Hexagonal Hf3Co2Zn3 from first principles

The starting structure is a calculated one from the Alexandria database (agm005576221).

Our DFT code relaxed the cell in r2SCAN, with our DFT code's soft PAW datasets, plane waves to 500 eV, Gaussian smearing of 0.1 eV. That geometry also served for the hybrid HSE06 (our DFT code). A copy was also relaxed with PBEsol (our DFT code) and the machine-learned potential MACE-MPA-0.

Computing times, on virtual CPUs of a shared AMD EPYC server
Method | k-points | One run
r2SCAN (our DFT code) | 6×6×11 | 70 s on 1 CPU
r2SCAN (VASP) | 6×6×11 | not given
PBEsol (our DFT code) | 6×6×11 | 54 s on 1 CPU
r2SCAN (our DFT code, second run) | 6×6×11 | 42 s on 1 CPU
HSE06 (our DFT code) | 6×6×10 | 70 s on 8 CPUs
MACE-MPA-0 | n/a | under 1 s on 1 CPU
PBEsol+DMFT (w2dynamics) | 10×6×6 | not given
One run is the wall time to compute the 8-atom cell from scratch, at fixed geometry with those k-points, plus any analysis of its bands, orbitals and charges, which differs between methods. DMFT's k-points and times are for primitive cells, which can have fewer atoms, and one run covers its bands and all the iterations of its loop.

The properties listed below are for a state with no moment on Co. HSE06 tends to make a metal's bands too wide and its moments too large, so a GGA is often nearer to measurement. The density of states is a broadened average over interpolated bands, and can be 20% or more from the value at the Fermi level itself.

The crystal is hexagonal (P-62m). Its primitive cell in fractional coordinates:
a, b, c = 6.751, 6.751, 3.246 Å; α, β, γ = 90°, 90°, 120°
Co 0.6667 0.3333 0.5
Co 0.3333 0.6667 0.5
Zn 0.7725 0.7725 0.5
Zn 0 0.2275 0.5
Zn 0.2275 0 0.5
Hf 0.4227 0.4227 0
Hf 0 0.5773 0
Hf 0.5773 0 0

Property | Method and value
Formation energy (eV/atom) | r2SCAN gives −0.273, PBEsol gives −0.336, MACE-MPA-0 gives −0.333
Volume per atom (Å³) | r2SCAN gives 16.02, PBEsol gives 15.73, MACE-MPA-0 gives 16.31
Bulk modulus (GPa) | PBEsol gives 139, MACE-MPA-0 gives 122
Density of states at E_F (states/eV per atom) | r2SCAN gives 0.65, HSE06 gives 0.49, PBEsol gives 0.66
Shear modulus (GPa) | PBEsol gives 50, MACE-MPA-0 gives 53
Debye temperature from elasticity (K) | PBEsol gives 281, MACE-MPA-0 gives 290
Highest phonon at Γ (cm⁻¹) | PBEsol gives 213, MACE-MPA-0 gives 188

It has no band gap in r2SCAN, and the states at the Fermi level are mainly Hf d and Co d. It has none in HSE06 either. Dynamical mean-field theory (PBEsol+DMFT in w2dynamics; U = 7.3 eV and J = 0.88 eV on Co d) describes the paramagnet at 600 K. Such results depend on U and J. The paramagnet is a Fermi liquid. It has a mass enhancement of 1.1 and no large unscreened d moment.

At 0 K, PBEsol finds no imaginary vibration at the zone centre.